Relaxed structures: ZrW2S5Se

Biaxial strain was applied to ZrW2S5Se in the (001) plane. Positive strain is tensile. Indices refer to the conventional cell of the ordered crystal (Cm). The atoms and the rest of the lattice relaxed, so that the only stress is the imposed one.

ZrW2S5Se (Cm), relaxed in optPBE-vdW (VASP):
{"group": "Cm", "cell": {"a": 13.807, "b": 3.365, "c": 8.751, "beta": 111.09}, "sites": [["S", "2a", 0.0455, 0, 0.3161], ["S", "2a", 0.1479, 0.5, 0.0457], ["S", "2a", 0.1873, 0.5, 0.6419], ["S", "2a", 0.312, 0, 0.351], ["S", "2a", 0.4526, 0.5, 0.6863], ["Se", "2a", 0.3473, 0, 0.9587], ["W", "2a", 0.188, 0.5, 0.3664], ["W", "2a", 0.3107, 0, 0.6266], ["Zr", "2a", 0.0088, 0, 0.0073]]}

ZrW2S5Se (Cm), relaxed in rev-vdW-DF2 (CP2K):
{"group": "Cm", "cell": {"a": 13.524, "b": 3.333, "c": 8.557, "beta": 110.15}, "sites": [["S", "2a", 0.0436, 0, 0.3201], ["S", "2a", 0.1502, 0.5, 0.0423], ["S", "2a", 0.1854, 0.5, 0.6445], ["S", "2a", 0.3139, 0, 0.348], ["S", "2a", 0.4544, 0.5, 0.6831], ["Se", "2a", 0.3451, 0, 0.9622], ["W", "2a", 0.1873, 0.5, 0.3645], ["W", "2a", 0.3112, 0, 0.6273], ["Zr", "2a", 0.0089, 0, 0.0081]]}

ZrW2S5Se (Cm), +0.75% biaxial strain in the (001) plane, relaxed in r2SCAN+rVV10 (our DFT code):
{"group": "Cm", "cell": {"a": 13.617, "b": 3.363, "c": 8.586, "beta": 110.3}, "sites": [["S", "2a", 0.0467, 0, 0.3184], ["S", "2a", 0.1474, 0.5, 0.0445], ["S", "2a", 0.1877, 0.5, 0.6448], ["S", "2a", 0.3116, 0, 0.3492], ["S", "2a", 0.4517, 0.5, 0.683], ["Se", "2a", 0.3478, 0, 0.9605], ["W", "2a", 0.1888, 0.5, 0.3677], ["W", "2a", 0.3101, 0, 0.6265], ["Zr", "2a", 0.0081, 0, 0.0054]]}

ZrW2S5Se (Cm), +0.75% biaxial strain in the (001) plane, relaxed in rVV10 (our DFT code):
{"group": "Cm", "cell": {"a": 13.654, "b": 3.403, "c": 8.602, "beta": 109.48}, "sites": [["S", "2a", 0.0452, 0, 0.3202], ["S", "2a", 0.1478, 0.5, 0.0402], ["S", "2a", 0.1866, 0.5, 0.6466], ["S", "2a", 0.3126, 0, 0.3461], ["S", "2a", 0.4527, 0.5, 0.6827], ["Se", "2a", 0.3473, 0, 0.964], ["W", "2a", 0.1882, 0.5, 0.3662], ["W", "2a", 0.3105, 0, 0.6266], ["Zr", "2a", 0.0091, 0, 0.0074]]}

ZrW2S5Se (Cm), +0.75% biaxial strain in the (001) plane, relaxed in rev-vdW-DF2 (CP2K):
{"group": "Cm", "cell": {"a": 13.622, "b": 3.358, "c": 8.53, "beta": 110.28}, "sites": [["S", "2a", 0.045, 0, 0.3215], ["S", "2a", 0.1486, 0.5, 0.0404], ["S", "2a", 0.187, 0.5, 0.6457], ["S", "2a", 0.3121, 0, 0.3466], ["S", "2a", 0.4529, 0.5, 0.6818], ["Se", "2a", 0.3469, 0, 0.9639], ["W", "2a", 0.1873, 0.5, 0.3642], ["W", "2a", 0.311, 0, 0.6275], ["Zr", "2a", 0.0091, 0, 0.0083]]}

ZrW2S5Se (Cm), +1.5% biaxial strain in the (001) plane, relaxed in r2SCAN+rVV10 (our DFT code):
{"group": "Cm", "cell": {"a": 13.718, "b": 3.388, "c": 8.564, "beta": 110.47}, "sites": [["S", "2a", 0.0481, 0, 0.3196], ["S", "2a", 0.146, 0.5, 0.0429], ["S", "2a", 0.1893, 0.5, 0.6458], ["S", "2a", 0.31, 0, 0.348], ["S", "2a", 0.4501, 0.5, 0.6819], ["Se", "2a", 0.3495, 0, 0.962], ["W", "2a", 0.1889, 0.5, 0.3674], ["W", "2a", 0.3099, 0, 0.6268], ["Zr", "2a", 0.0082, 0, 0.0055]]}

ZrW2S5Se (Cm), +1.5% biaxial strain in the (001) plane, relaxed in rVV10 (our DFT code):
{"group": "Cm", "cell": {"a": 13.755, "b": 3.428, "c": 8.57, "beta": 109.59}, "sites": [["S", "2a", 0.0466, 0, 0.3217], ["S", "2a", 0.1462, 0.5, 0.0383], ["S", "2a", 0.1882, 0.5, 0.6479], ["S", "2a", 0.3109, 0, 0.3447], ["S", "2a", 0.4511, 0.5, 0.6813], ["Se", "2a", 0.349, 0, 0.9658], ["W", "2a", 0.1883, 0.5, 0.3659], ["W", "2a", 0.3103, 0, 0.6268], ["Zr", "2a", 0.0093, 0, 0.0075]]}

ZrW2S5Se (Cm), +1.5% biaxial strain in the (001) plane, relaxed in rev-vdW-DF2 (CP2K):
{"group": "Cm", "cell": {"a": 13.723, "b": 3.383, "c": 8.506, "beta": 110.43}, "sites": [["S", "2a", 0.0464, 0, 0.3229], ["S", "2a", 0.1472, 0.5, 0.0386], ["S", "2a", 0.1886, 0.5, 0.6468], ["S", "2a", 0.3104, 0, 0.3453], ["S", "2a", 0.4513, 0.5, 0.6807], ["Se", "2a", 0.3486, 0, 0.9654], ["W", "2a", 0.1873, 0.5, 0.3639], ["W", "2a", 0.3109, 0, 0.6276], ["Zr", "2a", 0.0094, 0, 0.0087]]}

ZrW2S5Se (Cm), +2.25% biaxial strain in the (001) plane, relaxed in r2SCAN+rVV10 (our DFT code):
{"group": "Cm", "cell": {"a": 13.819, "b": 3.413, "c": 8.543, "beta": 110.63}, "sites": [["S", "2a", 0.0495, 0, 0.3208], ["S", "2a", 0.1446, 0.5, 0.0413], ["S", "2a", 0.1907, 0.5, 0.6467], ["S", "2a", 0.3083, 0, 0.347], ["S", "2a", 0.4486, 0.5, 0.6809], ["Se", "2a", 0.3512, 0, 0.9633], ["W", "2a", 0.1889, 0.5, 0.3672], ["W", "2a", 0.3097, 0, 0.627], ["Zr", "2a", 0.0085, 0, 0.0057]]}

ZrW2S5Se (Cm), +2.25% biaxial strain in the (001) plane, relaxed in rVV10 (our DFT code):
{"group": "Cm", "cell": {"a": 13.856, "b": 3.454, "c": 8.538, "beta": 109.7}, "sites": [["S", "2a", 0.048, 0, 0.3232], ["S", "2a", 0.1449, 0.5, 0.0363], ["S", "2a", 0.1896, 0.5, 0.649], ["S", "2a", 0.3091, 0, 0.3433], ["S", "2a", 0.4494, 0.5, 0.6802], ["Se", "2a", 0.3509, 0, 0.9674], ["W", "2a", 0.1883, 0.5, 0.3655], ["W", "2a", 0.3101, 0, 0.6271], ["Zr", "2a", 0.0098, 0, 0.0081]]}

ZrW2S5Se (Cm), +2.25% biaxial strain in the (001) plane, relaxed in optPBE-vdW (VASP):
{"group": "Cm", "cell": {"a": 14.112, "b": 3.44, "c": 8.658, "beta": 111.39}, "sites": [["S", "2a", 0.0496, 0, 0.3207], ["S", "2a", 0.1433, 0.5, 0.0398], ["S", "2a", 0.192, 0.5, 0.6459], ["S", "2a", 0.3067, 0, 0.3464], ["S", "2a", 0.4478, 0.5, 0.6825], ["Se", "2a", 0.3528, 0, 0.9638], ["W", "2a", 0.188, 0.5, 0.3655], ["W", "2a", 0.3103, 0, 0.6271], ["Zr", "2a", 0.0096, 0, 0.0083]]}

ZrW2S5Se (Cm), +2.25% biaxial strain in the (001) plane, relaxed in rev-vdW-DF2 (CP2K):
{"group": "Cm", "cell": {"a": 13.824, "b": 3.408, "c": 8.484, "beta": 110.59}, "sites": [["S", "2a", 0.0477, 0, 0.3242], ["S", "2a", 0.1456, 0.5, 0.0369], ["S", "2a", 0.1901, 0.5, 0.6478], ["S", "2a", 0.3087, 0, 0.3441], ["S", "2a", 0.4497, 0.5, 0.6796], ["Se", "2a", 0.3503, 0, 0.9669], ["W", "2a", 0.1873, 0.5, 0.3636], ["W", "2a", 0.3108, 0, 0.6278], ["Zr", "2a", 0.0097, 0, 0.009]]}

ZrW2S5Se (Cm), +2.25% biaxial strain in the (001) plane, other dimensions held, relaxed in r2SCAN+rVV10 (our DFT code):
{"group": "Cm", "cell": {"a": 13.822, "b": 3.413, "c": 8.635, "beta": 110.57}, "sites": [["S", "2a", 0.0496, 0, 0.3186], ["S", "2a", 0.1452, 0.5, 0.0445], ["S", "2a", 0.19, 0.5, 0.6444], ["S", "2a", 0.3089, 0, 0.3493], ["S", "2a", 0.4484, 0.5, 0.683], ["Se", "2a", 0.3507, 0, 0.9601], ["W", "2a", 0.1893, 0.5, 0.3683], ["W", "2a", 0.3094, 0, 0.6261], ["Zr", "2a", 0.0086, 0, 0.0057]]}

ZrW2S5Se (Cm), +2.25% biaxial strain in the (001) plane, other dimensions held, relaxed in rVV10 (our DFT code):
{"group": "Cm", "cell": {"a": 13.859, "b": 3.454, "c": 8.658, "beta": 109.79}, "sites": [["S", "2a", 0.0479, 0, 0.3202], ["S", "2a", 0.1457, 0.5, 0.0402], ["S", "2a", 0.1888, 0.5, 0.6459], ["S", "2a", 0.3098, 0, 0.3463], ["S", "2a", 0.4493, 0.5, 0.6831], ["Se", "2a", 0.3501, 0, 0.9634], ["W", "2a", 0.1887, 0.5, 0.3667], ["W", "2a", 0.3097, 0, 0.626], ["Zr", "2a", 0.01, 0, 0.0083]]}

ZrW2S5Se (Cm), +2.25% biaxial strain in the (001) plane, other dimensions held, relaxed in rev-vdW-DF2 (CP2K):
{"group": "Cm", "cell": {"a": 13.828, "b": 3.408, "c": 8.579, "beta": 110.55}, "sites": [["S", "2a", 0.0476, 0, 0.322], ["S", "2a", 0.1465, 0.5, 0.0402], ["S", "2a", 0.1893, 0.5, 0.6453], ["S", "2a", 0.3093, 0, 0.3463], ["S", "2a", 0.4495, 0.5, 0.6819], ["Se", "2a", 0.3498, 0, 0.9634], ["W", "2a", 0.1877, 0.5, 0.3646], ["W", "2a", 0.3103, 0, 0.6268], ["Zr", "2a", 0.01, 0, 0.0095]]}
